Computed properties of LiAgP2 (Cc)

This crystal was built from LiAuP2 (Cc) by replacing Au by Ag.

Method
We optimised the atoms and lattice with plane-wave PBEsol in VASP, keeping the symmetry. We then ran the hybrid HSE06 (VASP), r2SCAN (GPAW) and the hybrid CAM-B3LYP (VASP) on the result.

Computing times, on virtual CPUs of a shared Intel Xeon server
Method | k-points | One run
PBEsol (VASP) | 5×5×6 | not given
r2SCAN (GPAW) | 5×5×6 | 2 min on 4 CPUs
CAM-B3LYP (VASP) | 3×3×3 | not given
HSE06 (VASP) | 3×3×3 | not given
One run is the wall time to compute the 8-atom cell from scratch, at fixed geometry with those k-points, plus any analysis of its bands, orbitals and charges, which differs between methods.

The CAM-B3LYP k-mesh misses a band edge, which was reached by a step of 0.65 eV along the PBEsol bands. The formation energy's elemental references include orthorhombic P. CAM-B3LYP is a long-range-corrected hybrid that was made for molecules, and leaves out a solid's screening. CAM-B3LYP typically makes a semiconductor's gap 2.5 eV too wide. A review of the runs doubts the band gap from CAM-B3LYP (VASP), as the step to a band edge, which was taken from another method's bands, may not hold here.

Properties
Property | Method and value
Band gap (eV) | PBEsol gives 0.02, HSE06 gives 0.60, r2SCAN gives 0.28, CAM-B3LYP gives 2.95
Formation energy (eV/atom) | PBEsol gives −0.245
Volume per atom (Å³) | PBEsol gives 17.02

Stability
The machine-learned potential MACE-MPA-0 relaxes the crystal into a higher symmetry, or very nearly so.

Structure
The crystal is monoclinic (Cc). Its primitive cell in extended XYZ format, in Å:
8
Lattice="3.411 -4.4404 0.0092 3.411 4.4404 0.0092 -3.0166 0 4.4861" pbc="T T T"
Li 0.183 -2.495 4.135
Li 1.691 2.495 1.892
P 2.702 -0.975 1.741
P 1.193 0.975 3.984
P 2.296 -0.932 3.878
P 3.804 0.932 1.635
Ag -0.853 0.739 2.703
Ag 0.656 -0.739 0.46

Li has 4 P at 2.59 to 2.71 Å; Ag has 3 P at 2.43 to 2.90 Å.